Relaxed structures: BaNbNO2

In BaNbNO2, every Ba atom was replaced by Ca or Sr. Each began in the structure of BaNbNO2, and the atoms and the lattice relaxed within its symmetry.

BaNbNO2 (P4mm), relaxed in r2SCAN (VASP):
{"group": "P4mm", "cell": {"a": 4.053, "c": 4.453}, "sites": [["Ba", "1a", 0, 0, 0.0033], ["N", "1b", 0.5, 0.5, 0.086], ["Nb", "1b", 0.5, 0.5, 0.4902], ["O", "2c", 0, 0.5, 0.5611]]}

BaNbNO2 (P4mm), relaxed in PBEsol (VASP):
{"group": "P4mm", "cell": {"a": 4.037, "c": 4.34}, "sites": [["Ba", "1a", 0, 0, 0.0101], ["N", "1b", 0.5, 0.5, 0.0763], ["Nb", "1b", 0.5, 0.5, 0.4957], ["O", "2c", 0, 0.5, 0.5598]]}

BaNbNO2 (P4mm), relaxed in LDA (Quantum ESPRESSO):
{"group": "P4mm", "cell": {"a": 4.024, "c": 4.267}, "sites": [["Ba", "1a", 0, 0, 0.0154], ["N", "1b", 0.5, 0.5, 0.0714], ["Nb", "1b", 0.5, 0.5, 0.4991], ["O", "2c", 0, 0.5, 0.5579]]}

BaNbNO2 (P4mm), relaxed in SCAN+rVV10 (VASP):
{"group": "P4mm", "cell": {"a": 4.049, "c": 4.391}, "sites": [["Ba", "1a", 0, 0, 0.0079], ["N", "1b", 0.5, 0.5, 0.0816], ["Nb", "1b", 0.5, 0.5, 0.4923], ["O", "2c", 0, 0.5, 0.56]]}

BaNbNO2 (P4mm), relaxed in rSCAN (GPAW):
{"group": "P4mm", "cell": {"a": 4.036, "c": 4.518}, "sites": [["Ba", "1a", 0, 0, 0.9981], ["N", "1b", 0.5, 0.5, 0.0933], ["Nb", "1b", 0.5, 0.5, 0.4871], ["O", "2c", 0, 0.5, 0.5616]]}

CaNbNO2 (P4mm), relaxed in r2SCAN (VASP):
{"group": "P4mm", "cell": {"a": 3.823, "c": 4.693}, "sites": [["Ca", "1a", 0, 0, 0.9242], ["N", "1b", 0.5, 0.5, 0.0955], ["Nb", "1b", 0.5, 0.5, 0.4789], ["O", "2c", 0, 0.5, 0.6016]]}

CaNbNO2 (P4mm), relaxed in LDA (Quantum ESPRESSO):
{"group": "P4mm", "cell": {"a": 3.8, "c": 4.488}, "sites": [["Ca", "1a", 0, 0, 0.9285], ["N", "1b", 0.5, 0.5, 0.0822], ["Nb", "1b", 0.5, 0.5, 0.4847], ["O", "2c", 0, 0.5, 0.6032]]}

CaNbNO2 (P4mm), relaxed in SCAN+rVV10 (VASP):
{"group": "P4mm", "cell": {"a": 3.821, "c": 4.604}, "sites": [["Ca", "1a", 0, 0, 0.9322], ["N", "1b", 0.5, 0.5, 0.0889], ["Nb", "1b", 0.5, 0.5, 0.4806], ["O", "2c", 0, 0.5, 0.6]]}

CaNbNO2 (P4mm), relaxed in rSCAN (GPAW):
{"group": "P4mm", "cell": {"a": 3.807, "c": 4.694}, "sites": [["Ca", "1a", 0, 0, 0.9221], ["N", "1b", 0.5, 0.5, 0.0981], ["Nb", "1b", 0.5, 0.5, 0.4783], ["O", "2c", 0, 0.5, 0.6016]]}

SrNbNO2 (P4mm), relaxed in LDA (Quantum ESPRESSO):
{"group": "P4mm", "cell": {"a": 3.923, "c": 4.273}, "sites": [["N", "1b", 0.5, 0.5, 0.0695], ["Nb", "1b", 0.5, 0.5, 0.4962], ["O", "2c", 0, 0.5, 0.5773], ["Sr", "1a", 0, 0, 0.9814]]}

SrNbNO2 (P4mm), relaxed in SCAN+rVV10 (VASP):
{"group": "P4mm", "cell": {"a": 3.945, "c": 4.403}, "sites": [["N", "1b", 0.5, 0.5, 0.0794], ["Nb", "1b", 0.5, 0.5, 0.49], ["O", "2c", 0, 0.5, 0.5778], ["Sr", "1a", 0, 0, 0.9769]]}

SrNbNO2 (P4mm), held on the lattice of BaNbNO2, relaxed in r2SCAN (VASP):
{"group": "P4mm", "cell": {"a": 4.052, "c": 4.455}, "sites": [["N", "1b", 0.5, 0.5, 0.0882], ["Nb", "1b", 0.5, 0.5, 0.4918], ["O", "2c", 0, 0.5, 0.5775], ["Sr", "1a", 0, 0, 0.9668]]}

SrNbNO2 (P4mm), held on the lattice of BaNbNO2, relaxed in PBEsol (VASP):
{"group": "P4mm", "cell": {"a": 4.037, "c": 4.34}, "sites": [["N", "1b", 0.5, 0.5, 0.0782], ["Nb", "1b", 0.5, 0.5, 0.4971], ["O", "2c", 0, 0.5, 0.5749], ["Sr", "1a", 0, 0, 0.9769]]}

SrNbNO2 (P4mm), held on the lattice of BaNbNO2, relaxed in LDA (Quantum ESPRESSO):
{"group": "P4mm", "cell": {"a": 4.024, "c": 4.267}, "sites": [["N", "1b", 0.5, 0.5, 0.0736], ["Nb", "1b", 0.5, 0.5, 0.5002], ["O", "2c", 0, 0.5, 0.5754], ["Sr", "1a", 0, 0, 0.9771]]}

SrNbNO2 (P4mm), held on the lattice of BaNbNO2, relaxed in SCAN+rVV10 (VASP):
{"group": "P4mm", "cell": {"a": 4.049, "c": 4.391}, "sites": [["N", "1b", 0.5, 0.5, 0.0834], ["Nb", "1b", 0.5, 0.5, 0.4942], ["O", "2c", 0, 0.5, 0.5756], ["Sr", "1a", 0, 0, 0.9731]]}
